Relaxed structures: SiH3F2NOS

In SiH3F2NOS at 0.5 GPa, every Si atom was replaced by Ge or Pb. Each began in the structure of SiH3F2NOS, and the atoms and the lattice relaxed at 0.5 GPa within its symmetry.

SiH3F2NOS (P-1), at 0.5 GPa, relaxed in HSE06+D3 (VASP):
{"group": "P-1", "cell": {"a": 5.394, "b": 6.769, "c": 7.265, "alpha": 64.27, "beta": 82.94, "gamma": 83.72}, "sites": [["F", "2i", 0.134, 0.3013, 0.9582], ["F", "2i", 0.2875, 0.9701, 0.1865], ["H", "2i", 0.235, 0.4477, 0.5192], ["H", "2i", 0.4102, 0.5617, 0.1684], ["H", "2i", 0.4388, 0.7826, 0.5651], ["N", "2i", 0.1134, 0.2402, 0.3202], ["O", "2i", 0.1511, 0.9492, 0.8042], ["S", "2i", 0.0733, 0.1421, 0.1871], ["Si", "2i", 0.343, 0.3716, 0.3627]]}

SiH3F2NOS (P-1), at 0.5 GPa, relaxed in r2SCAN+D3(BJ) (our DFT code):
{"group": "P-1", "cell": {"a": 5.341, "b": 6.645, "c": 7.151, "alpha": 64.98, "beta": 82.52, "gamma": 83.0}, "sites": [["F", "2i", 0.128, 0.3089, 0.9579], ["F", "2i", 0.2973, 0.9721, 0.1816], ["H", "2i", 0.2386, 0.4557, 0.5227], ["H", "2i", 0.4135, 0.5536, 0.1683], ["H", "2i", 0.4413, 0.7941, 0.5587], ["N", "2i", 0.1, 0.2385, 0.3312], ["O", "2i", 0.1534, 0.9576, 0.8055], ["S", "2i", 0.0696, 0.1407, 0.189], ["Si", "2i", 0.3415, 0.368, 0.3676]]}

SiH3F2NOS (P-1), at 0.5 GPa, relaxed in r2SCAN+rVV10+SOC (our DFT code):
{"group": "P-1", "cell": {"a": 5.32, "b": 6.619, "c": 7.113, "alpha": 64.94, "beta": 82.44, "gamma": 82.92}, "sites": [["F", "2i", 0.1264, 0.3095, 0.9567], ["F", "2i", 0.2967, 0.9711, 0.1817], ["H", "2i", 0.2382, 0.4577, 0.5233], ["H", "2i", 0.4142, 0.5535, 0.1666], ["H", "2i", 0.4416, 0.796, 0.5572], ["N", "2i", 0.0972, 0.2385, 0.3324], ["O", "2i", 0.1562, 0.9585, 0.8056], ["S", "2i", 0.0676, 0.1404, 0.1891], ["Si", "2i", 0.341, 0.368, 0.3679]]}

GeH3F2NOS (P-1), at 0.5 GPa, relaxed in r2SCAN+rVV10+SOC (our DFT code):
{"group": "P-1", "cell": {"a": 5.456, "b": 6.705, "c": 7.035, "alpha": 63.83, "beta": 81.18, "gamma": 83.76}, "sites": [["F", "2i", 0.1399, 0.3052, 0.9531], ["F", "2i", 0.2852, 0.9742, 0.2023], ["Ge", "2i", 0.3326, 0.3864, 0.3555], ["H", "2i", 0.2342, 0.4614, 0.5283], ["H", "2i", 0.3859, 0.5829, 0.1396], ["H", "2i", 0.4536, 0.7844, 0.5861], ["N", "2i", 0.0653, 0.2479, 0.3346], ["O", "2i", 0.155, 0.9601, 0.8078], ["S", "2i", 0.0583, 0.1426, 0.1934]]}

PbH3F2NOS (P-1), at 0.5 GPa, relaxed in HSE06+D3 (VASP):
{"group": "P-1", "cell": {"a": 5.852, "b": 6.963, "c": 7.143, "alpha": 112.65, "beta": 90.62, "gamma": 103.28}, "sites": [["F", "2i", 0.1997, 0.7878, 0.0403], ["F", "2i", 0.3678, 0.8181, 0.7638], ["H", "2i", 0.2199, 0.033, 0.4927], ["H", "2i", 0.3329, 0.2635, 0.9366], ["H", "2i", 0.3966, 0.5686, 0.3404], ["N", "2i", 0.0958, 0.461, 0.7114], ["O", "2i", 0.0426, 0.2036, 0.2221], ["Pb", "2i", 0.3509, 0.2706, 0.6973], ["S", "2i", 0.1252, 0.6893, 0.8025]]}

PbH3F2NOS (P-1), at 0.5 GPa, relaxed in rVV10 (our DFT code):
{"group": "P-1", "cell": {"a": 5.78, "b": 6.84, "c": 6.986, "alpha": 112.33, "beta": 90.81, "gamma": 103.92}, "sites": [["F", "2i", 0.2051, 0.7824, 0.0529], ["F", "2i", 0.3882, 0.8243, 0.7647], ["H", "2i", 0.2237, 0.0118, 0.4839], ["H", "2i", 0.3218, 0.2616, 0.9503], ["H", "2i", 0.3854, 0.5663, 0.3386], ["N", "2i", 0.0836, 0.4486, 0.696], ["O", "2i", 0.0404, 0.1909, 0.2197], ["Pb", "2i", 0.3572, 0.2589, 0.699], ["S", "2i", 0.1243, 0.6865, 0.7985]]}

PbH3F2NOS (P-1), at 0.5 GPa, relaxed in r2SCAN+D3(BJ) (our DFT code):
{"group": "P-1", "cell": {"a": 5.771, "b": 6.807, "c": 7.058, "alpha": 112.9, "beta": 91.02, "gamma": 103.78}, "sites": [["F", "2i", 0.2009, 0.7836, 0.0432], ["F", "2i", 0.3761, 0.8185, 0.7644], ["H", "2i", 0.2234, 0.0147, 0.4854], ["H", "2i", 0.3274, 0.263, 0.9401], ["H", "2i", 0.3963, 0.5615, 0.3402], ["N", "2i", 0.081, 0.4491, 0.6995], ["O", "2i", 0.0427, 0.1944, 0.2214], ["Pb", "2i", 0.3512, 0.2639, 0.695], ["S", "2i", 0.1219, 0.687, 0.7991]]}

PbH3F2NOS (P-1), at 0.5 GPa, relaxed in r2SCAN+rVV10+SOC (our DFT code):
{"group": "P-1", "cell": {"a": 5.742, "b": 6.773, "c": 6.993, "alpha": 113.04, "beta": 91.31, "gamma": 103.85}, "sites": [["F", "2i", 0.2035, 0.7868, 0.0454], ["F", "2i", 0.3742, 0.8155, 0.7608], ["H", "2i", 0.2228, 0.0121, 0.4826], ["H", "2i", 0.3255, 0.2599, 0.9407], ["H", "2i", 0.3998, 0.5592, 0.3378], ["N", "2i", 0.0744, 0.4459, 0.6999], ["O", "2i", 0.0459, 0.1941, 0.2217], ["Pb", "2i", 0.3493, 0.2623, 0.695], ["S", "2i", 0.1191, 0.6861, 0.7988]]}
